CuCdGaO3 (P3m1)

This crystal was built from CuZnInO3 (P3m1; itself made from Mg2ZnO3 by substitution) by replacing Zn by Cd, then replacing In by Ga.

Method
r2SCAN: meta-GGA DFT (VASP), gave the structure
PBEsol: plane-wave DFT (VASP), relaxed for itself
MACE-MPA-0: machine-learned potential, relaxed for itself

Computing times, on virtual CPUs of a shared Intel Xeon server
Method | k-points | One run
r2SCAN (VASP) | 12×12×5 | 3 min on 2 CPUs
PBEsol (VASP) | 12×12×5 | 87 s on 1 CPU
SCAN (VASP) | 12×12×5 | 8.8 min on 1 CPU
MACE-MPA-0 | n/a | under 1 s on 1 CPU
One run is the wall time to compute the 6-atom cell from scratch, at fixed geometry with those k-points, plus any analysis of its bands, orbitals and charges, which differs between methods.

A machine-learned potential finds that this structure, once disturbed, distorts and gains at least 146 meV per atom. The density of states is a broadened average over interpolated bands, and can be 20% or more from the value at the Fermi level itself. A review of the runs doubts the density of states, as the average over energy may be far from the value at the Fermi level itself, and can even change the other way.

Structure
The crystal is trigonal (P3m1). Its primitive cell in fractional coordinates:
a, b, c = 3.064, 3.064, 8.224 Å; α, β, γ = 90°, 90°, 120°
O 0.3333 0.6667 0.1839
O 0.6667 0.3333 0.7901
O 0 0 0.5406
Cu 0.6667 0.3333 0.324
Cd 0 0 0.0078
Ga 0.3333 0.6667 0.6535

Stability
At 0 K, MACE-MPA-0 finds it unstable, with imaginary vibration at the zone centre (down to 32i cm⁻¹).

Properties
Method | Formation energy (eV/atom) | Volume per atom (Å³) | Density of states at E_F (states/eV per atom)
r2SCAN | −1.167 | 11.14 | 0.60
PBEsol | −1.043 | 11.04 | 0.52
MACE-MPA-0 | −1.106 | 11.52 | n/a

It has no band gap in r2SCAN, and the states at the Fermi level are mainly Cu d.